Relaxed structures: Ag5Pb2O6

One point defect at a time was put into Ag5Pb2O6: B interstitial; C interstitial. The perfect cell has 26 atoms. Its lattice was held, and the atoms relaxed.

A neutral B interstitial in Ag5Pb2O6 (P-31m), 26-atom cell, relaxed in r2SCAN:
27
Lattice="5.9456 0 0 -2.9728 5.149 0 0 0 12.9367" pbc="T T T"
Ag 1.457 2.599 0.891
Ag -0.434 4.901 1.309
Ag 4.545 2.125 1.407
Ag 2.073 4.603 2.547
O 2.027 2.185 2.918
B 1.014 1.253 3.079
O -1.648 5.058 3.056
O -0.303 1.646 3.221
Pb 0.481 4.117 4.84
Pb 3.597 2.384 4.867
O 1.579 2.529 5.946
O 4.184 0.612 6.182
O -1.257 3.928 6.18
Ag 0.435 0.594 6.567
Ag 3.186 0.254 7.989
Ag -1.259 2.833 7.971
Ag 1.713 2.846 7.972
Ag 2.967 5.113 9.338
O 4.718 1.824 9.841
O -0.77 5.012 9.838
O 1.842 3.186 10.027
Pb 2.893 1.542 11.078
Pb -0.127 3.27 11.065
O 0.906 1.579 12.04
O 4.007 2.929 12.408
O 0.552 4.934 12.371
Ag 2.82 4.876 12.698

A neutral B interstitial in Ag5Pb2O6 (P-31m), 26-atom cell, relaxed in PBEsol:
27
Lattice="5.9144 0 0 -2.9572 5.122 0 0 0 12.8547" pbc="T T T"
Ag 1.497 2.528 0.906
Ag -0.425 4.874 1.291
Ag 4.557 2.106 1.365
Ag 2.039 4.586 2.521
O 1.986 2.218 2.952
O -1.65 5.038 3.009
B 0.981 1.261 3.051
O -0.35 1.636 3.196
Pb 3.56 2.351 4.847
Pb 0.439 4.081 4.788
O 1.535 2.492 5.903
O 4.164 0.575 6.144
O -1.307 3.916 6.149
Ag 0.418 0.607 6.573
Ag 3.176 0.25 7.935
Ag -1.258 2.828 7.921
Ag 1.699 2.829 7.909
Ag 2.959 5.071 9.255
O 4.735 1.805 9.757
O -0.768 4.996 9.756
O 1.858 3.181 9.943
Pb 2.905 1.541 10.999
Pb -0.1 3.264 10.993
O 0.919 1.567 11.98
O 4.001 2.94 12.341
O 0.589 4.92 12.308
Ag 2.822 4.855 12.664

A neutral C interstitial in Ag5Pb2O6 (P-31m), 26-atom cell, relaxed in r2SCAN:
27
Lattice="5.9456 0 0 -2.9728 5.149 0 0 0 12.9367" pbc="T T T"
Ag 1.502 2.753 1.238
Ag -0.157 5.06 1.219
Ag -1.326 2.462 1.257
Ag 2.95 5.14 2.401
O -0.96 4.79 3.125
O -0.751 1.9 3.19
O 1.666 3.535 3.166
Pb 2.949 1.685 3.578
Pb -0.016 3.431 4.605
O 3.774 0.74 6.095
O 1.686 1.534 6.079
C 2.96 1.741 6.118
O 3.418 2.945 6.073
Ag -0.007 0.016 6.74
Ag -1.617 3.169 8.138
Ag 0.567 4.983 8.149
Ag 1.047 2.177 8.152
Ag 0.004 0.004 9.555
O -1.103 1.957 9.913
O 1.857 3.213 9.924
O -0.726 5.14 9.93
Pb 2.989 1.718 11.082
Pb 0.014 3.432 11.119
O 3.736 0.012 12.28
O 1.144 1.928 12.287
O -1.843 3.196 12.301
Ag -2.948 5.142 12.558

A neutral C interstitial in Ag5Pb2O6 (P-31m), 26-atom cell, relaxed in PBEsol:
27
Lattice="5.9144 0 0 -2.9572 5.122 0 0 0 12.8547" pbc="T T T"
Ag 1.486 2.724 1.242
Ag -0.14 5.035 1.223
Ag -1.328 2.46 1.264
Ag 2.929 5.117 2.345
O 1.662 3.533 3.145
O -0.977 4.766 3.101
O -0.746 1.875 3.175
Pb 2.927 1.676 3.547
Pb -0.02 3.416 4.601
O 1.655 1.565 6.039
O 3.442 2.928 6.033
O 3.73 0.699 6.051
C 2.943 1.731 6.069
Ag -0.008 0.017 6.718
Ag 1.058 2.181 8.099
Ag -1.604 3.134 8.084
Ag 0.546 4.966 8.096
Ag 0.006 0.004 9.489
O -1.085 1.938 9.832
O 1.855 3.209 9.845
O -0.733 5.107 9.852
Pb 2.977 1.707 11.012
Pb 0.017 3.413 11.057
O 3.736 0.013 12.22
O 1.137 1.902 12.227
O -1.838 3.187 12.243
Ag -2.927 5.112 12.458
